Relaxed structures: Cs2TcCl4I2

One point defect at a time was put into Cs2TcCl4I2: Tc vacancy; Cs vacancy. The perfect cell has 36 atoms. Its lattice was held, and the atoms relaxed.

Cs2TcCl4I2 (I4/mmm), relaxed in r2SCAN (our DFT code):
{"group": "I4/mmm", "cell": {"a": 7.88, "c": 9.826}, "sites": [["Cl", "8h", 0.2121, 0.2121, 0], ["Cs", "4d", 0, 0.5, 0.25], ["I", "4e", 0, 0, 0.2761], ["Tc", "2a", 0, 0, 0]]}

Cs2TcCl4I2 (I4/mmm), relaxed in PBEsol (our DFT code):
{"group": "I4/mmm", "cell": {"a": 7.725, "c": 9.548}, "sites": [["Cl", "8h", 0.2148, 0.2148, 0], ["Cs", "4d", 0, 0.5, 0.25], ["I", "4e", 0, 0, 0.281], ["Tc", "2a", 0, 0, 0]]}

Cs2TcCl4I2 (I4/mmm), relaxed in rev-vdW-DF2 (CP2K):
{"group": "I4/mmm", "cell": {"a": 7.854, "c": 9.661}, "sites": [["Cl", "8h", 0.2146, 0.2146, 0], ["Cs", "4d", 0, 0.5, 0.25], ["I", "4e", 0, 0, 0.2831], ["Tc", "2a", 0, 0, 0]]}

A neutral Tc vacancy in Cs2TcCl4I2 (I4/mmm), 36-atom cell, relaxed in r2SCAN (our DFT code):
35
Lattice="7.8798 -7.8798 0 -7.8798 -7.8798 0 0 7.8798 -9.8256" pbc="T T T"
Cl 1.677 1.677 -9.762
I -0.485 -8.365 -8.182
Cs -0.075 -3.985 -7.455
Cs -3.984 -0.076 -7.455
I 3.823 -4.057 -7.333
I -3.876 -3.877 -7.278
Cs 3.755 -0.052 -7.261
Cs -0.052 3.754 -7.261
I -0.063 -0.063 -7.161
Cl 5.595 -2.285 -4.756
Cl 5.607 -5.619 -4.683
Cl -2.039 -5.369 -4.667
Cl 2.261 -2.273 -4.683
Cl -5.369 -2.039 -4.667
Cl -2.004 -2.004 -4.688
Cl -5.415 -5.415 -4.608
Cl 2.262 -5.618 -4.547
Tc 3.925 -3.955 -4.475
Tc -3.708 -3.708 -4.533
I -0.208 -0.208 -2.956
I 0.07 -7.81 -2.762
Cs 0.074 -11.604 -2.608
Cs -3.724 -7.806 -2.608
Cs 3.92 -7.792 -2.261
Cs 0.088 -3.96 -2.261
I 4.014 -3.866 -1.929
I -3.777 -3.777 -1.883
Cl -6.752 -6.752 -1.489
Cl 5.881 -5.595 -0.618
Cl 2.285 -1.999 -0.618
Cl -1.663 -9.543 -0.089
Tc 0.001 -7.879 -0.098
Cl -2.032 -2.032 -0.12
Cl 1.667 -9.558 -0.012
Cl -1.678 -6.212 -0.012

A neutral Tc vacancy in Cs2TcCl4I2 (I4/mmm), 36-atom cell, relaxed in PBEsol (our DFT code):
35
Lattice="7.7249 -7.7249 0 -7.7249 -7.7249 0 0 7.7249 -9.5483" pbc="T T T"
Cl 1.663 1.663 -9.515
I -0.455 -8.18 -7.938
Cs -0.062 -3.923 -7.268
Cs -3.922 -0.062 -7.268
I 3.762 -3.963 -7.115
I -3.785 -3.786 -7.088
Cs 3.688 -0.046 -7.063
Cs -0.046 3.688 -7.063
I -0.06 -0.06 -6.969
Cl 5.507 -2.218 -4.603
Cl -1.935 -1.936 -4.581
Cl 5.529 -5.515 -4.51
Cl -5.305 -5.305 -4.481
Cl -1.971 -5.273 -4.532
Cl 2.21 -2.196 -4.51
Cl -5.273 -1.972 -4.532
Cl 2.21 -5.515 -4.417
Tc -3.616 -3.616 -4.365
Tc 3.858 -3.868 -4.301
I -0.291 -0.291 -2.914
I 0.064 -7.661 -2.789
Cs 0.076 -11.391 -2.526
Cs -3.666 -7.649 -2.526
Cs 3.829 -7.63 -2.2
Cs 0.095 -3.896 -2.2
I 3.936 -3.789 -1.766
I -3.703 -3.703 -1.76
Cl -6.635 -6.635 -1.467
Cl 5.774 -5.519 -0.571
Cl 2.206 -1.951 -0.571
Tc 0.002 -7.724 -0.166
Cl -1.648 -9.374 -0.113
Cl -2.02 -2.02 -0.121
Cl 1.653 -9.389 -0.042
Cl -1.663 -6.073 -0.042

A neutral Cs vacancy in Cs2TcCl4I2 (I4/mmm), 36-atom cell, relaxed in r2SCAN (our DFT code):
{"group": "I-42m", "cell": {"a": 11.144, "c": 19.651}, "sites": [["Cl", "16j", 0.0379, 0.2518, 0.3766], ["Cl", "16j", 0.04, 0.2498, 0.8808], ["Cs", "2a", 0, 0, 0], ["Cs", "4c", 0, 0.5, 0], ["Cs", "4d", 0, 0.5, 0.25], ["Cs", "4e", 0, 0, 0.2544], ["I", "8i", 0.2419, 0.2419, 0.5179], ["I", "8i", 0.2485, 0.2485, 0.7416], ["Tc", "8i", 0.2467, 0.2467, 0.3832]]}

A neutral Cs vacancy in Cs2TcCl4I2 (I4/mmm), 36-atom cell, relaxed in PBEsol (our DFT code):
{"group": "I-42m", "cell": {"a": 10.925, "c": 19.097}, "sites": [["Cl", "16j", 0.0335, 0.2495, 0.3792], ["Cl", "16j", 0.0395, 0.2518, 0.8836], ["Cs", "2a", 0, 0, 0], ["Cs", "4c", 0, 0.5, 0], ["Cs", "4d", 0, 0.5, 0.25], ["Cs", "4e", 0, 0, 0.254], ["I", "8i", 0.2407, 0.2407, 0.5248], ["I", "8i", 0.2493, 0.2493, 0.743], ["Tc", "8i", 0.2446, 0.2446, 0.3885]]}

A neutral Cs vacancy in Cs2TcCl4I2 (I4/mmm), 36-atom cell, relaxed in rev-vdW-DF2 (CP2K):
{"group": "I-42m", "cell": {"a": 11.107, "c": 19.322}, "sites": [["Cl", "16j", 0.0357, 0.2524, 0.3752], ["Cl", "16j", 0.0367, 0.2493, 0.8785], ["Cs", "2a", 0, 0, 0], ["Cs", "4c", 0, 0.5, 0], ["Cs", "4d", 0, 0.5, 0.25], ["Cs", "4e", 0, 0, 0.2543], ["I", "8i", 0.2424, 0.2424, 0.5193], ["I", "8i", 0.249, 0.249, 0.7364], ["Tc", "8i", 0.2474, 0.2474, 0.38]]}
